Relaxed structures: Sc5SiTe4

In Sc5SiTe4, one Si atom in 4 was replaced by Al, Ni or Ge. All runs used one cell of 40 atoms, in which the atoms and the lattice relaxed.

Al substituting for Si in Sc5SiTe4 (I4/m), 1 in 4, relaxed in r2SCAN:
{"group": "I4/m", "cell": {"a": 13.077, "c": 11.585}, "sites": [["Al", "2a", 0, 0, 0], ["Sc", "4c", 0, 0.5, 0], ["Sc", "4e", 0, 0, 0.2564], ["Sc", "8h", 0.0876, 0.8195, 0.5], ["Sc", "8h", 0.0906, 0.8124, 0], ["Sc", "16i", 0.0877, 0.3211, 0.2499], ["Si", "2b", 0, 0, 0.5], ["Si", "4d", 0, 0.5, 0.25], ["Te", "8h", 0.1049, 0.3003, 0.5], ["Te", "8h", 0.1061, 0.3011, 0], ["Te", "16i", 0.1056, 0.801, 0.2502]]}

Al substituting for Si in Sc5SiTe4 (I4/m), 1 in 4, relaxed in PBEsol:
{"group": "I4/m", "cell": {"a": 12.87, "c": 11.437}, "sites": [["Al", "2a", 0, 0, 0], ["Sc", "4c", 0, 0.5, 0], ["Sc", "4e", 0, 0, 0.2577], ["Sc", "8h", 0.0877, 0.8165, 0.5], ["Sc", "8h", 0.09, 0.809, 0], ["Sc", "16i", 0.0876, 0.3183, 0.25], ["Si", "2b", 0, 0, 0.5], ["Si", "4d", 0, 0.5, 0.25], ["Te", "8h", 0.1059, 0.3003, 0.5], ["Te", "8h", 0.108, 0.301, 0], ["Te", "16i", 0.1073, 0.8015, 0.2501]]}

Ni substituting for Si in Sc5SiTe4 (I4/m), 1 in 4, relaxed in r2SCAN:
{"group": "I4/m", "cell": {"a": 13.07, "c": 11.572}, "sites": [["Ni", "2a", 0, 0, 0], ["Sc", "4c", 0, 0.5, 0], ["Sc", "4e", 0, 0, 0.2301], ["Sc", "8h", 0.0818, 0.833, 0], ["Sc", "8h", 0.0866, 0.8194, 0.5], ["Sc", "16i", 0.0867, 0.3198, 0.2499], ["Si", "2b", 0, 0, 0.5], ["Si", "4d", 0, 0.5, 0.25], ["Te", "8h", 0.1058, 0.3022, 0], ["Te", "8h", 0.1078, 0.3013, 0.5], ["Te", "16i", 0.1063, 0.7999, 0.2501]]}

Ni substituting for Si in Sc5SiTe4 (I4/m), 1 in 4, relaxed in PBEsol:
{"group": "I4/m", "cell": {"a": 12.845, "c": 11.407}, "sites": [["Ni", "2a", 0, 0, 0], ["Sc", "4c", 0, 0.5, 0], ["Sc", "4e", 0, 0, 0.2408], ["Sc", "8h", 0.0822, 0.8299, 0], ["Sc", "8h", 0.0853, 0.8156, 0.5], ["Sc", "16i", 0.0865, 0.3165, 0.2499], ["Si", "2b", 0, 0, 0.5], ["Si", "4d", 0, 0.5, 0.25], ["Te", "8h", 0.1071, 0.3022, 0], ["Te", "8h", 0.1121, 0.3022, 0.5], ["Te", "16i", 0.1082, 0.8002, 0.2499]]}

Ge substituting for Si in Sc5SiTe4 (I4/m), 1 in 4, relaxed in r2SCAN:
{"group": "I4/m", "cell": {"a": 13.066, "c": 11.569}, "sites": [["Ge", "2a", 0, 0, 0], ["Sc", "4c", 0, 0.5, 0], ["Sc", "4e", 0, 0, 0.258], ["Sc", "8h", 0.0871, 0.8205, 0.5], ["Sc", "8h", 0.088, 0.8179, 0], ["Sc", "16i", 0.087, 0.3208, 0.25], ["Si", "2b", 0, 0, 0.5], ["Si", "4d", 0, 0.5, 0.25], ["Te", "8h", 0.1058, 0.3007, 0.5], ["Te", "8h", 0.1061, 0.3006, 0], ["Te", "16i", 0.106, 0.8009, 0.2499]]}

Ge substituting for Si in Sc5SiTe4 (I4/m), 1 in 4, relaxed in PBEsol:
{"group": "I4/m", "cell": {"a": 12.858, "c": 11.417}, "sites": [["Ge", "2a", 0, 0, 0], ["Sc", "4c", 0, 0.5, 0], ["Sc", "4e", 0, 0, 0.2561], ["Sc", "8h", 0.0867, 0.8174, 0.5], ["Sc", "8h", 0.0871, 0.8149, 0], ["Sc", "16i", 0.0865, 0.3177, 0.25], ["Si", "2b", 0, 0, 0.5], ["Si", "4d", 0, 0.5, 0.25], ["Te", "8h", 0.1075, 0.3009, 0.5], ["Te", "8h", 0.1083, 0.3009, 0], ["Te", "16i", 0.108, 0.8012, 0.25]]}
